Computed properties of HfV2O4 (Imma)

This crystal was built from TiV2O4 (Fd-3m) by replacing Ti by Hf.

Method
Structure relaxed by HSE06 in our DFT code. Relaxed separately: r2SCAN (our DFT code) and the machine-learned potential MACE-MPA-0.

Computing times, on virtual CPUs of a shared Intel Xeon server
Method | k-points | One run
HSE06 (our DFT code) | 3×3×3 | 95 s on 2 CPUs
r2SCAN (our DFT code) | 6×6×6 | 1.7 min on 2 CPUs
r2SCAN (our DFT code, second run) | 6×6×6 | 1.8 min on 1 CPU
MN12-SX (VASP) | 3×3×3 | not given
HSE06+BSE (VASP) | 5×5×5 | not given
MACE-MPA-0 | n/a | under 1 s on 1 CPU
PBEsol+DMFT (w2dynamics) | 8×8×8 | not given
One run is the wall time to compute the 14-atom cell from scratch, at fixed geometry with those k-points, plus any analysis of its bands, orbitals and charges, which differs between methods. Semilocal runs correct the energies, forces and stresses of HSE06 (our DFT code) for a coarse k-mesh, and a single run's time leaves them out. The time of a method with +BSE in its name includes its semilocal bands and screening, but not the run whose gap it borrows. DMFT's k-points and times are for primitive cells, which can have fewer atoms, and one run covers its bands and all the iterations of its loop.

The cell's proportions changed by 36% as it relaxed. To within 0.02 Å, the relaxed crystal has the higher symmetry I41/amd. In a test of crystals so near a higher symmetry, about one in twenty had stopped over 1 meV per atom short of its minimum. The HSE06 k-mesh is coarse, which can put its gap about 0.05 eV off. Bulk HfV2O4 was computed with one antiparallel order, which can lower its symmetry. At its relaxed geometry under PBEsol, the parallel order ends about 325 meV per magnetic atom higher, and no other order was tried. That test may not hold for HSE06, which finds much larger moments.

Structure
data_HfV2O4
_symmetry_space_group_name_H-M 'Imma'
_symmetry_Int_Tables_number 74
_cell_length_a 6.603
_cell_length_b 6.607
_cell_length_c 6.675
_cell_angle_alpha 90
_cell_angle_beta 90
_cell_angle_gamma 90
loop_
_atom_site_label
_atom_site_fract_x
_atom_site_fract_y
_atom_site_fract_z
O1 0.192 0.25 0.0618
O2 0 0.0578 0.6884
Hf1 0 0.25 0.3746
V1 0.25 0.25 0.75
V2 0 0 0

Properties
Property | Method and value
Band gap (eV) | HSE06 gives 3.17, r2SCAN gives 1.74
Formation energy (eV/atom) | HSE06 gives −2.935, r2SCAN gives −2.860
Volume per atom (Å³) | HSE06 gives 10.40, r2SCAN gives 10.35, MACE-MPA-0 gives 10.86
Harmonic-mean electron mass (m_e) | r2SCAN gives 1.031

PBEsol in our DFT code disagrees on the harmonic-mean electron mass, giving 0.534 m_e. Local-orbital PBEsol in the program SIESTA disagrees on the band gap, giving 0.86 eV. Dynamical mean-field theory (PBEsol+DMFT in w2dynamics; U = 5.8 eV and J = 0.64 eV on V d; a static U of 8 eV on O p) describes the paramagnet at 600 K. Such results depend on U and J, and a gap is typically 0.6 eV off. The paramagnet is an insulator, whose states are 90% V d just below the gap and 63% just above. It has a gap of about 2.0 eV and unscreened d moments of up to 2.8 μB. Excitons were added by the Bethe-Salpeter equation (HSE06+BSE, in VASP), on r2SCAN bands moved rigidly to the gap of HSE06. In tests, such excitons' binding energies lay 10 to 90% above those of published calculations. The ions are held still. In a polar crystal their screening weakens the real binding, at times severalfold if it is well under 1 eV. In a magnet the binding energy is rough, and excitons that flip a spin are left out. In HSE06+BSE, the lowest direct exciton's binding energy is 1.03 eV. The binding energy counts from the smallest direct gap, and that exciton is dark or weak.

Stability
At 0 K, HSE06 finds no imaginary vibration at the zone centre, though PBEsol in our DFT code finds it unstable, with imaginary vibration at the zone centre (down to 120i cm⁻¹).